Relaxed structures: HgTe

Hydrostatic pressure was applied to HgTe. The atoms and the lattice relaxed at each pressure.

HgTe (F-43m), relaxed in BLYP (SIESTA):
{"group": "F-43m", "cell": {"a": 6.788}, "sites": [["Hg", "4a", 0, 0, 0], ["Te", "4c", 0.25, 0.25, 0.25]]}

HgTe (F-43m), at 2 GPa, relaxed in PBEsol (our DFT code):
{"group": "F-43m", "cell": {"a": 6.419}, "sites": [["Hg", "4a", 0, 0, 0], ["Te", "4c", 0.25, 0.25, 0.25]]}

HgTe (F-43m), at 2 GPa, relaxed in LDA (VASP):
{"group": "F-43m", "cell": {"a": 6.372}, "sites": [["Hg", "4a", 0, 0, 0], ["Te", "4c", 0.25, 0.25, 0.25]]}

HgTe (F-43m), at 2 GPa, relaxed in TM (VASP):
{"group": "F-43m", "cell": {"a": 6.435}, "sites": [["Hg", "4a", 0, 0, 0], ["Te", "4c", 0.25, 0.25, 0.25]]}

HgTe (F-43m), at 2 GPa, relaxed in BLYP (SIESTA):
{"group": "F-43m", "cell": {"a": 6.667}, "sites": [["Hg", "4a", 0, 0, 0], ["Te", "4c", 0.25, 0.25, 0.25]]}

HgTe (F-43m), at 4 GPa, relaxed in PBEsol (our DFT code):
{"group": "F-43m", "cell": {"a": 6.344}, "sites": [["Hg", "4a", 0, 0, 0], ["Te", "4c", 0.25, 0.25, 0.25]]}

HgTe (F-43m), at 4 GPa, relaxed in LDA (VASP):
{"group": "F-43m", "cell": {"a": 6.304}, "sites": [["Hg", "4a", 0, 0, 0], ["Te", "4c", 0.25, 0.25, 0.25]]}

HgTe (F-43m), at 4 GPa, relaxed in TM (VASP):
{"group": "F-43m", "cell": {"a": 6.359}, "sites": [["Hg", "4a", 0, 0, 0], ["Te", "4c", 0.25, 0.25, 0.25]]}

HgTe (F-43m), at 4 GPa, relaxed in BLYP (SIESTA):
{"group": "F-43m", "cell": {"a": 6.58}, "sites": [["Hg", "4a", 0, 0, 0], ["Te", "4c", 0.25, 0.25, 0.25]]}

HgTe (F-43m), at 6 GPa, relaxed in PBEsol (our DFT code):
{"group": "F-43m", "cell": {"a": 6.28}, "sites": [["Hg", "4a", 0, 0, 0], ["Te", "4c", 0.25, 0.25, 0.25]]}

HgTe (F-43m), at 6 GPa, relaxed in LDA (VASP):
{"group": "F-43m", "cell": {"a": 6.246}, "sites": [["Hg", "4a", 0, 0, 0], ["Te", "4c", 0.25, 0.25, 0.25]]}

HgTe (F-43m), at 6 GPa, relaxed in TM (VASP):
{"group": "F-43m", "cell": {"a": 6.294}, "sites": [["Hg", "4a", 0, 0, 0], ["Te", "4c", 0.25, 0.25, 0.25]]}

HgTe (F-43m), at 6 GPa, relaxed in BLYP (SIESTA):
{"group": "F-43m", "cell": {"a": 6.501}, "sites": [["Hg", "4a", 0, 0, 0], ["Te", "4c", 0.25, 0.25, 0.25]]}

HgTe (F-43m), at 8 GPa, relaxed in PBEsol (our DFT code):
{"group": "F-43m", "cell": {"a": 6.225}, "sites": [["Hg", "4a", 0, 0, 0], ["Te", "4c", 0.25, 0.25, 0.25]]}

HgTe (F-43m), at 8 GPa, relaxed in LDA (VASP):
{"group": "F-43m", "cell": {"a": 6.194}, "sites": [["Hg", "4a", 0, 0, 0], ["Te", "4c", 0.25, 0.25, 0.25]]}

HgTe (F-43m), at 8 GPa, relaxed in TM (VASP):
{"group": "F-43m", "cell": {"a": 6.238}, "sites": [["Hg", "4a", 0, 0, 0], ["Te", "4c", 0.25, 0.25, 0.25]]}

HgTe (F-43m), at 8 GPa, relaxed in BLYP (SIESTA):
{"group": "F-43m", "cell": {"a": 6.435}, "sites": [["Hg", "4a", 0, 0, 0], ["Te", "4c", 0.25, 0.25, 0.25]]}
